Relaxed structures: BaSrZn2O2S2

Films of BaSrZn2O2S2 with (010) faces were cut to different thicknesses. Each has the bulk's composition, and bare surfaces. Indices refer to the conventional cell of the ordered crystal (Amm2). The in-plane lattice was held at the bulk's, and all atoms relaxed.

The (010) surface of BaSrZn2O2S2 (Amm2), 3.9 Å film, relaxed in PBEsol:
16
Lattice="5.9521 0 0 0 12.5599 0 0 0 14.926" pbc="T T F"
S 4.464 9.539 5.745
Zn 4.464 7.393 5.872
S 1.488 3.013 6.03
Zn 1.488 5.173 5.991
O 0.029 6.326 6.045
O 2.947 6.326 6.045
Sr 1.488 8.323 6.168
Ba 4.464 4.146 6.298
Ba 4.464 10.426 8.628
Sr 1.488 2.043 8.758
O 0.029 0.046 8.881
O 2.947 0.046 8.881
S 1.488 9.292 8.896
Zn 1.488 11.453 8.935
Zn 4.464 1.113 9.054
S 4.464 3.259 9.181

The (010) surface of BaSrZn2O2S2 (Amm2), 5.8 Å film, relaxed in PBEsol:
24
Lattice="5.9521 0 0 0 12.5599 0 0 0 16.8521" pbc="T T F"
S 1.488 4.25 6.242
S 4.464 8.266 6.242
Ba 4.464 5.096 6.473
Sr 1.488 7.407 6.684
O 0.035 0.062 6.919
O 2.941 0.062 6.919
Zn 4.464 1.07 6.866
Zn 1.488 11.51 6.865
Sr 1.488 1.61 8.426
S 4.464 2.743 8.426
Zn 1.488 4.877 8.426
O 0.047 6.31 8.426
O 2.929 6.31 8.426
Zn 4.464 7.61 8.426
S 1.488 9.813 8.426
Ba 4.464 10.883 8.426
O 0.035 0.062 9.933
O 2.941 0.062 9.933
Zn 4.464 1.07 9.986
Zn 1.488 11.51 9.987
Sr 1.488 7.407 10.168
Ba 4.464 5.096 10.379
S 1.488 4.25 10.61
S 4.464 8.266 10.611

The (010) surface of BaSrZn2O2S2 (Amm2), 7.7 Å film, relaxed in PBEsol:
32
Lattice="5.9521 0 0 0 12.5599 0 0 0 18.7781" pbc="T T F"
S 1.488 4.289 6.447
S 4.464 8.193 6.412
Ba 4.464 5.1 6.646
O 0.042 0.079 6.718
O 2.934 0.079 6.718
Zn 4.464 1.105 6.668
Zn 1.488 11.493 6.676
Sr 1.488 7.388 6.942
Sr 1.488 1.537 8.174
Ba 4.464 10.999 8.173
S 4.464 2.633 8.312
S 1.488 9.894 8.265
Zn 1.488 4.969 8.643
Zn 4.464 7.532 8.613
O 0.05 6.315 8.744
O 2.926 6.315 8.744
O 0.05 0.035 10.034
O 2.926 0.035 10.034
Zn 1.488 11.249 10.135
Zn 4.464 1.252 10.165
S 1.488 3.614 10.513
S 4.464 8.913 10.466
Ba 4.464 4.719 10.606
Sr 1.488 7.817 10.604
Sr 1.488 1.108 11.837
Zn 1.488 5.213 12.102
O 0.042 6.359 12.06
O 2.934 6.359 12.06
Zn 4.464 7.385 12.11
Ba 4.464 11.38 12.132
S 1.488 10.568 12.331
S 4.464 1.913 12.366

The (010) surface of BaSrZn2O2S2 (Amm2), 9.6 Å film, relaxed in PBEsol:
40
Lattice="5.9521 0 0 0 12.5599 0 0 0 20.7041" pbc="T T F"
S 1.488 4.323 6.197
S 4.464 8.247 6.215
Ba 4.464 5.047 6.496
Zn 4.464 1.09 6.806
Sr 1.488 7.476 6.765
Zn 1.488 11.479 6.824
O 0.038 0.058 6.923
O 2.938 0.058 6.923
Sr 1.488 1.474 8.435
S 4.464 2.635 8.419
Zn 1.488 4.925 8.382
Zn 4.464 7.578 8.368
S 1.488 9.895 8.43
Ba 4.464 11.003 8.357
O 0.057 6.322 8.513
O 2.919 6.322 8.513
O 0.048 0.058 10.352
O 2.928 0.058 10.352
Zn 4.464 1.246 10.352
S 1.488 3.752 10.352
Ba 4.464 5.056 10.352
Sr 1.488 7.473 10.352
S 4.464 8.692 10.352
Zn 1.488 11.321 10.352
O 0.057 6.322 12.192
O 2.919 6.322 12.192
Sr 1.488 1.474 12.27
S 4.464 2.635 12.285
Zn 1.488 4.925 12.323
Zn 4.464 7.578 12.336
S 1.488 9.895 12.275
Ba 4.464 11.003 12.347
O 0.038 0.058 13.781
O 2.938 0.058 13.781
Zn 4.464 1.09 13.898
Sr 1.488 7.476 13.94
Zn 1.488 11.479 13.88
Ba 4.464 5.047 14.209
S 1.488 4.323 14.507
S 4.464 8.247 14.489
